Relaxed structures: CdPtF6

In CdPtF6, one Pt atom in 4 was replaced by In, Sn or Bi. All runs used one cell of 32 atoms, in which the atoms and the lattice relaxed.

CdPtF6 (R-3), relaxed in PBE (GPAW):
{"group": "R-3", "cell": {"a": 5.307, "c": 14.642}, "sites": [["Cd", "3a", 0, 0, 0], ["F", "18f", 0.0026, 0.3015, 0.578], ["Pt", "3b", 0, 0, 0.5]]}

In substituting for Pt in CdPtF6 (R-3), 1 in 4, spin-polarized, relaxed in PBE (GPAW):
{"group": "R-3", "cell": {"a": 10.79, "c": 14.797}, "sites": [["Cd", "3a", 0, 0, 0], ["Cd", "9e", 0, 0.5, 0], ["F", "18f", 0.0004, 0.3533, 0.4245], ["F", "18f", 0.0173, 0.8513, 0.4174], ["F", "18f", 0.0207, 0.8342, 0.7573], ["F", "18f", 0.023, 0.183, 0.9111], ["In", "3b", 0, 0, 0.5], ["Pt", "9d", 0, 0.5, 0.5]]}

Sn substituting for Pt in CdPtF6 (R-3), 1 in 4, relaxed in PBE (GPAW):
{"group": "R-3", "cell": {"a": 10.71, "c": 14.703}, "sites": [["Cd", "3a", 0, 0, 0], ["Cd", "9e", 0, 0.5, 0], ["F", "18f", 0.0037, 0.3525, 0.4227], ["F", "18f", 0.0079, 0.8527, 0.4213], ["F", "18f", 0.0161, 0.8299, 0.7555], ["F", "18f", 0.0204, 0.1823, 0.9113], ["Pt", "9d", 0, 0.5, 0.5], ["Sn", "3b", 0, 0, 0.5]]}

Bi substituting for Pt in CdPtF6 (R-3), 1 in 4, spin-polarized, relaxed in PBE (GPAW):
{"group": "R-3", "cell": {"a": 10.765, "c": 14.937}, "sites": [["Bi", "3b", 0, 0, 0.5], ["Cd", "3a", 0, 0, 0], ["Cd", "9e", 0, 0.5, 0], ["F", "18f", 0.0006, 0.8381, 0.4143], ["F", "18f", 0.0079, 0.3523, 0.4274], ["F", "18f", 0.0175, 0.8293, 0.756], ["F", "18f", 0.0257, 0.1831, 0.9122], ["Pt", "9d", 0, 0.5, 0.5]]}
